Relaxed structures: Rh4Cu

Films of Rh4Cu with (10-11) faces were cut to different thicknesses. Each has the bulk's composition, and bare surfaces. Indices refer to the conventional cell of the ordered crystal (R-3m). On the cubic axes of the simpler crystal in which Cu and Rh aren't told apart, (10-11) is of the type {733}. The in-plane lattice was held at the bulk's, and all atoms relaxed.

Rh4Cu (R-3m), relaxed in PBEsol:
{"group": "R-3m", "cell": {"a": 2.663, "c": 32.168}, "sites": [["Cu", "3a", 0, 0, 0], ["Rh", "6c", 0, 0, 0.2005], ["Rh", "6c", 0, 0, 0.3986]]}

The (10-11) surface of Rh4Cu (R-3m), 4.6 Å film, relaxed in r2SCAN:
10
Lattice="2.6771 0 0 -1.3385 10.7991 0 0 0 17.1342" pbc="T T F"
Rh 1.339 8.911 6.583
Rh 1.339 6.542 7.307
Cu 1.339 0.022 7.52
Rh 0 4.393 7.558
Rh 0 1.995 8.35
Rh 0 8.307 8.784
Rh 0 5.909 9.576
Cu 1.339 10.28 9.614
Rh 1.339 3.76 9.827
Rh 1.339 1.391 10.551

The (10-11) surface of Rh4Cu (R-3m), 4.6 Å film, relaxed in PBEsol:
10
Lattice="2.6629 0 0 -1.3314 10.7502 0 0 0 17.1342" pbc="T T F"
Rh 1.331 8.86 6.583
Rh 1.331 6.505 7.32
Cu 1.331 0.014 7.522
Rh 0 4.358 7.563
Rh 0 1.98 8.358
Rh 0 8.275 8.776
Rh 0 5.897 9.571
Cu 1.331 10.241 9.612
Rh 1.331 3.75 9.814
Rh 1.331 1.395 10.552

The (10-11) surface of Rh4Cu (R-3m), 6.9 Å film, relaxed in r2SCAN:
15
Lattice="2.6771 0 0 -1.3385 10.7991 0 0 0 19.4344" pbc="T T F"
Rh 1.339 8.626 6.721
Rh 0 4.275 7.07
Cu 0 10.661 7.512
Rh 1.339 6.342 7.872
Rh 0 1.905 8.232
Rh 0 8.432 8.929
Rh 1.339 4.004 9.241
Cu 1.339 10.468 9.717
Rh 0 6.132 10.193
Rh 1.339 1.704 10.505
Rh 1.339 8.232 11.202
Rh 0 3.794 11.562
Cu 0 10.275 11.923
Rh 1.339 5.861 12.365
Rh 0 1.51 12.714

The (10-11) surface of Rh4Cu (R-3m), 6.9 Å film, relaxed in PBEsol:
15
Lattice="2.6629 0 0 -1.3314 10.7502 0 0 0 19.4344" pbc="T T F"
Rh 1.331 8.583 6.728
Rh 0 4.253 7.071
Cu 0 10.611 7.525
Rh 1.331 6.311 7.882
Rh 0 1.909 8.239
Rh 0 8.385 8.933
Rh 1.331 3.989 9.245
Cu 1.331 10.42 9.717
Rh 0 6.102 10.189
Rh 1.331 1.705 10.502
Rh 1.331 8.181 11.195
Rh 0 3.78 11.553
Cu 0 10.23 11.909
Rh 1.331 5.837 12.364
Rh 0 1.508 12.706

The (10-11) surface of Rh4Cu (R-3m), 9.2 Å film, relaxed in r2SCAN:
20
Lattice="2.6771 0 0 -1.3385 10.7991 0 0 0 21.7346" pbc="T T F"
Rh 1.339 8.632 6.673
Rh 0 4.284 7.034
Cu 0 10.665 7.535
Rh 1.339 6.348 7.838
Rh 0 1.929 8.247
Rh 0 8.422 8.902
Rh 1.339 4.039 9.234
Cu 1.339 10.483 9.751
Rh 0 6.141 10.224
Rh 1.339 1.723 10.562
Rh 1.339 8.248 11.172
Rh 0 3.83 11.511
Cu 0 10.287 11.984
Rh 1.339 5.932 12.5
Rh 0 1.549 12.833
Rh 0 8.042 13.487
Rh 1.339 3.622 13.897
Cu 1.339 10.105 14.2
Rh 0 5.686 14.701
Rh 1.339 1.338 15.061

The (10-11) surface of Rh4Cu (R-3m), 9.2 Å film, relaxed in PBEsol:
20
Lattice="2.6629 0 0 -1.3314 10.7502 0 0 0 21.7346" pbc="T T F"
Rh 1.331 8.592 6.691
Rh 0 4.256 7.052
Cu 0 10.616 7.55
Rh 1.331 6.316 7.856
Rh 0 1.926 8.264
Rh 0 8.378 8.908
Rh 1.331 4.016 9.248
Cu 1.331 10.434 9.755
Rh 0 6.111 10.218
Rh 1.331 1.72 10.564
Rh 1.331 8.205 11.171
Rh 0 3.815 11.517
Cu 0 10.242 11.979
Rh 1.331 5.91 12.487
Rh 0 1.547 12.826
Rh 0 8 13.471
Rh 1.331 3.61 13.878
Cu 1.331 10.059 14.184
Rh 0 5.669 14.683
Rh 1.331 1.334 15.044
